Relaxed structures: SiC

In SiC, one C atom in 20 (site 1 of 5) was replaced by B, N or P. All runs used one cell of 40 atoms, in which the atoms and the lattice relaxed.

P substituting for C (site 1 of 5) in SiC (R3m), 1 in 20, relaxed in PBEsol (VASP):
{"group": "R3m", "cell": {"a": 6.219, "c": 38.156}, "sites": [["C", "3a", 0, 0, 0.4001], ["C", "3a", 0, 0, 0.6012], ["C", "3a", 0, 0, 0.8666], ["C", "3a", 0, 0, 0.9998], ["C", "9b", 0.0008, 0.5004, 0.6002], ["C", "9b", 0.0017, 0.5009, 0.9995], ["C", "9b", 0.0047, 0.5023, 0.3987], ["C", "9b", 0.1681, 0.3362, 0.2017], ["C", "9b", 0.1689, 0.3378, 0.4663], ["P", "3a", 0, 0, 0.1337], ["Si", "3a", 0, 0, 0.0767], ["Si", "3a", 0, 0, 0.3499], ["Si", "3a", 0, 0, 0.5517], ["Si", "3a", 0, 0, 0.8166], ["Si", "3a", 0, 0, 0.9499], ["Si", "9b", 0.0004, 0.5002, 0.5503], ["Si", "9b", 0.0011, 0.5006, 0.9498], ["Si", "9b", 0.003, 0.5015, 0.3489], ["Si", "9b", 0.1668, 0.3336, 0.4164], ["Si", "9b", 0.1883, 0.3765, 0.1528]]}
